Relaxed structures: La6NiSn2

Films of La6NiSn2 with (111) faces were cut to different thicknesses. Each has the bulk's composition, and bare surfaces. Indices refer to the conventional cell of the ordered crystal (Fm-3m). The in-plane lattice was held at the bulk's, and all atoms relaxed.

La6NiSn2 (Fm-3m), relaxed in PBEsol:
{"group": "Fm-3m", "cell": {"a": 10.174}, "sites": [["La", "24e", 0, 0, 0.2591], ["Ni", "4a", 0, 0, 0], ["Sn", "8c", 0.25, 0.25, 0.25]]}

La6NiSn2 (Fm-3m), relaxed in r2SCAN+rVV10:
{"group": "Fm-3m", "cell": {"a": 10.307}, "sites": [["La", "24e", 0, 0, 0.2572], ["Ni", "4a", 0, 0, 0], ["Sn", "8c", 0.25, 0.25, 0.25]]}

The (111) surface of La6NiSn2 (Fm-3m), 5.9 Å film, relaxed in r2SCAN:
9
Lattice="7.3429 0 0 -3.6714 6.3591 0 0 0 16.0441" pbc="T T F"
La 3.671 0.172 6.574
La 1.984 3.094 6.574
La 5.358 3.094 6.574
Sn 0 0 6.723
Ni 0 4.239 8.022
Sn 3.671 2.12 9.321
La 0 1.948 9.47
La -1.984 5.385 9.47
La 1.984 5.385 9.47

The (111) surface of La6NiSn2 (Fm-3m), 5.9 Å film, relaxed in PBEsol:
9
Lattice="7.1943 0 0 -3.5972 6.2305 0 0 0 16.0441" pbc="T T F"
La 3.597 0.184 6.582
La 1.958 3.023 6.582
La 5.237 3.023 6.582
Sn 0 0 6.734
Ni 0 4.154 8.022
Sn 3.597 2.077 9.311
La 0 1.893 9.462
La -1.958 5.284 9.462
La 1.958 5.284 9.462

The (111) surface of La6NiSn2 (Fm-3m), 5.9 Å film, relaxed in r2SCAN+rVV10:
9
Lattice="7.2881 0 0 -3.644 6.3117 0 0 0 16.0441" pbc="T T F"
La 3.644 0.171 6.566
La 1.97 3.07 6.566
La 5.318 3.07 6.566
Sn 0 0 6.728
Ni 0 4.208 8.022
Sn 3.644 2.104 9.316
La 0 1.932 9.478
La -1.97 5.345 9.478
La 1.97 5.345 9.478

The (111) surface of La6NiSn2 (Fm-3m), 11.7 Å film, relaxed in r2SCAN:
18
Lattice="7.3429 0 0 -3.6714 6.3591 0 0 0 21.919" pbc="T T F"
La 3.671 0.18 6.499
La 1.992 3.089 6.499
La 5.351 3.089 6.499
Sn 0 0 6.677
Ni 0 4.239 7.776
Sn 3.671 2.12 9.441
La 0 2.098 9.5
La -1.855 5.31 9.5
La 1.855 5.31 9.5
La 1.817 1.049 12.419
La 5.526 1.049 12.419
La 3.671 4.261 12.419
Sn 0 4.239 12.478
Ni 3.671 2.12 14.143
Sn 0 0 15.242
La -1.679 3.27 15.42
La 1.679 3.27 15.42
La 0 6.179 15.42

The (111) surface of La6NiSn2 (Fm-3m), 11.7 Å film, relaxed in PBEsol:
18
Lattice="7.1943 0 0 -3.5972 6.2305 0 0 0 21.919" pbc="T T F"
La 3.597 0.199 6.582
La 1.971 3.016 6.582
La 5.224 3.016 6.582
Sn 0 0 6.737
Ni 0 4.154 7.85
Sn 3.597 2.077 9.462
La 0 2.037 9.563
La -1.833 5.212 9.563
La 1.833 5.212 9.563
La 1.764 1.018 12.356
La 5.43 1.018 12.356
La 3.597 4.194 12.356
Sn 0 4.154 12.457
Ni 3.597 2.077 14.069
Sn 0 0 15.182
La -1.626 3.215 15.337
La 1.626 3.215 15.337
La 0 6.032 15.337

The (111) surface of La6NiSn2 (Fm-3m), 11.7 Å film, relaxed in r2SCAN+rVV10:
18
Lattice="7.2881 0 0 -3.644 6.3117 0 0 0 21.919" pbc="T T F"
La 3.644 0.183 6.513
La 1.981 3.064 6.513
La 5.307 3.064 6.513
Sn 0 0 6.697
Ni 0 4.208 7.802
Sn 3.644 2.104 9.45
La 0 2.079 9.521
La -1.844 5.272 9.521
La 1.844 5.272 9.521
La 1.8 1.039 12.398
La 5.488 1.039 12.398
La 3.644 4.233 12.398
Sn 0 4.208 12.469
Ni 3.644 2.104 14.117
Sn 0 0 15.222
La -1.663 3.247 15.406
La 1.663 3.247 15.406
La 0 6.128 15.406

The (111) surface of La6NiSn2 (Fm-3m), 17.6 Å film, relaxed in r2SCAN:
27
Lattice="7.3429 0 0 -3.6714 6.3591 0 0 0 27.7939" pbc="T T F"
La 3.671 0.177 6.461
La 1.989 3.091 6.461
La 5.354 3.091 6.461
Sn 0 0 6.633
Ni 0 4.239 7.714
Sn 3.671 2.12 9.384
La 0 2.108 9.466
La -1.846 5.305 9.466
La 1.846 5.305 9.466
La 1.784 1.03 12.365
La 5.559 1.03 12.365
Sn 0 4.239 12.387
La 3.671 4.299 12.365
Ni 3.671 2.12 13.897
Sn 0 0 15.407
La -1.784 3.209 15.429
La 1.784 3.209 15.429
La 0 6.299 15.429
La 0 2.132 18.328
La -1.825 5.293 18.328
La 1.825 5.293 18.328
Sn 3.671 2.12 18.41
Ni 0 0 20.079
Sn 0 4.239 21.161
La 1.989 1.148 21.333
La 5.354 1.148 21.333
La 3.671 4.062 21.333

The (111) surface of La6NiSn2 (Fm-3m), 17.6 Å film, relaxed in PBEsol:
27
Lattice="7.1943 0 0 -3.5972 6.2305 0 0 0 27.7939" pbc="T T F"
La 3.597 0.202 6.595
La 1.974 3.014 6.595
La 5.22 3.014 6.595
Sn 0 0 6.767
Ni 0 4.154 7.835
Sn 3.597 2.077 9.472
La 0 2.047 9.578
La -1.824 5.207 9.578
La 1.824 5.207 9.578
La 1.73 0.999 12.376
La 5.465 0.999 12.376
Sn 0 4.154 12.425
La 3.597 4.233 12.376
Ni 3.597 2.077 13.897
Sn 0 0 15.369
La -1.73 3.155 15.418
La 1.73 3.155 15.418
La 0 6.151 15.418
La 0 2.106 18.216
La -1.773 5.177 18.216
La 1.773 5.177 18.216
Sn 3.597 2.077 18.322
Ni 0 0 19.959
Sn 0 4.154 21.027
La 1.974 1.14 21.198
La 5.221 1.14 21.198
La 3.597 3.951 21.198

The (111) surface of La6NiSn2 (Fm-3m), 17.6 Å film, relaxed in r2SCAN+rVV10:
27
Lattice="7.2881 0 0 -3.644 6.3117 0 0 0 27.7939" pbc="T T F"
La 3.644 0.182 6.495
La 1.98 3.065 6.495
La 5.308 3.065 6.495
Sn 0 0 6.673
Ni 0 4.208 7.76
Sn 3.644 2.104 9.416
La 0 2.087 9.504
La -1.837 5.268 9.504
La 1.837 5.268 9.504
La 1.764 1.019 12.369
La 5.524 1.019 12.369
Sn 0 4.208 12.401
La 3.644 4.275 12.369
Ni 3.644 2.104 13.897
Sn 0 0 15.393
La -1.764 3.189 15.425
La 1.764 3.189 15.425
La 0 6.245 15.425
La 0 2.121 18.29
La -1.807 5.251 18.29
La 1.807 5.251 18.29
Sn 3.644 2.104 18.378
Ni 0 0 20.034
Sn 0 4.208 21.121
La 1.98 1.143 21.299
La 5.308 1.143 21.299
La 3.644 4.026 21.299
